Relaxed structures: Lu4Sc2IrO12

In Lu4Sc2IrO12, every Ir atom was replaced by Co or Rh. Each began in the structure of Lu4Sc2IrO12, and the atoms and the lattice relaxed within its symmetry.

Lu4Sc2IrO12 (P1), spin-polarized, relaxed in r2SCAN:
19
Lattice="4.7861 2.7438 3.0247 -4.7254 2.7062 2.9627 -0.0022 -5.4583 3.0013" pbc="T T T"
Lu -0.81 -2.129 3.191
Lu 2.229 0.323 3.227
Lu -1.368 1.753 3.2
O 1.237 -1.636 3.614
O -1.944 -0.27 3.602
O 0.819 1.89 3.566
O 4.229 1.152 4.005
O -3.124 2.948 4.016
O -1.027 -4.232 4.059
O 1.124 4.237 4.915
O 3.168 -2.96 4.973
O -4.144 -1.175 4.987
O -0.737 -1.739 5.439
O 1.954 0.187 5.437
O -1.146 1.487 5.415
Sc 1.341 -1.736 5.733
Sc -2.135 -0.289 5.742
Lu 0.864 2.111 5.805
Ir 0.058 -0.003 8.963

Lu4Sc2CoO12 (P1), spin-polarized, relaxed in PBEsol:
19
Lattice="4.6504 2.6632 2.9773 -4.6489 2.6884 2.9512 0.0223 -5.3405 2.9541" pbc="T T T"
Lu -0.743 -2.111 3.128
Lu 2.2 0.38 3.133
Lu -1.447 1.734 3.114
O 0.736 1.852 3.542
O 1.261 -1.596 3.61
O -1.909 -0.285 3.603
O -1.101 -4.185 3.925
O 4.182 1.129 3.94
O -3.097 3.053 3.927
O 3.127 -3 4.926
O 1.089 4.203 4.919
O -4.131 -1.123 4.953
O 1.891 0.236 5.338
O -1.201 1.468 5.324
O -0.675 -1.693 5.363
Sc 1.439 -1.697 5.727
Sc -2.168 -0.372 5.747
Lu 0.768 2.101 5.761
Co 0.019 0.016 8.844

Lu4Sc2RhO12 (P1), spin-polarized, relaxed in PBEsol:
19
Lattice="4.7418 2.7248 3.0056 -4.6856 2.689 2.9488 -0.0028 -5.4256 2.9881" pbc="T T T"
Lu -0.795 -2.136 3.167
Lu 2.215 0.327 3.208
Lu -1.377 1.744 3.176
O 1.235 -1.617 3.606
O -1.918 -0.28 3.583
O 0.8 1.879 3.555
O -1.051 -4.208 4.032
O 4.192 1.12 3.979
O -3.088 2.951 4
O 3.126 -2.954 4.938
O 1.134 4.21 4.89
O -4.105 -1.144 4.968
O -0.72 -1.734 5.407
O 1.922 0.195 5.412
O -1.147 1.463 5.38
Sc 1.352 -1.732 5.712
Sc -2.135 -0.312 5.715
Lu 0.843 2.114 5.782
Rh 0.052 -0.004 8.914
